Trigonal BaAl2ZrO6 from first principles

The starting structure is that of LaAlO3 (R-3c), with La replaced by equal parts of Ba and Zr in one ordered arrangement.

We optimised the atoms and lattice with plane-wave PBE in GPAW, keeping the symmetry. We then ran the hybrid HSE06@PBE (GPAW) on the result. For comparison we relaxed it with the machine-learned potential MACE-MPA-0.

Computing times, on virtual CPUs of a shared server
Method | k-points | One run
PBE (GPAW) | 6×6×6 | 3 min on 2 CPUs
HSE06@PBE (GPAW) | 4×4×4 | 3.7 min on 4 CPUs
MACE-MPA-0 | n/a | under 1 s on 1 CPU
One run is the wall time to compute the 10-atom cell from scratch, at fixed geometry with those k-points, plus any analysis of its bands, orbitals and charges, which differs between methods.

A machine-learned potential finds that this structure, once disturbed, distorts and gains at least 128 meV per atom.

The crystal is trigonal (R32). Its primitive cell in extended XYZ format, in Å:
10
Lattice="2.7008 1.5593 4.4387 -2.7008 1.5593 4.4387 0 -3.1186 4.4387" pbc="T T T"
O 1.444 -0.618 4.439
O -1.257 -0.941 4.439
O -0.187 1.559 4.439
O 1.034 1.791 6.658
O -2.068 0 6.658
O 1.034 -1.791 6.658
Al 0 0 9.918
Al 0 0 3.398
Zr 0 0 6.658
Ba 0 0 0

Zr has 3 O at 2.07 Å; Al has 6 O at 1.88 to 2.05 Å.

Band gap (eV): PBE gives 3.05, HSE06@PBE gives 4.95
Formation energy (eV/atom): PBE gives −2.821, MACE-MPA-0 gives −2.980
Volume per atom (Å³): PBE gives 11.22, MACE-MPA-0 gives 11.24

In PBE the gap is indirect; the valence edge is mainly O p; the conduction edge is mainly Zr d. mBJ in the program VASP has no result, as it failed a test of convergence.

At 0 K, MACE-MPA-0 finds it unstable, with imaginary vibration at the zone centre (down to 249i cm⁻¹).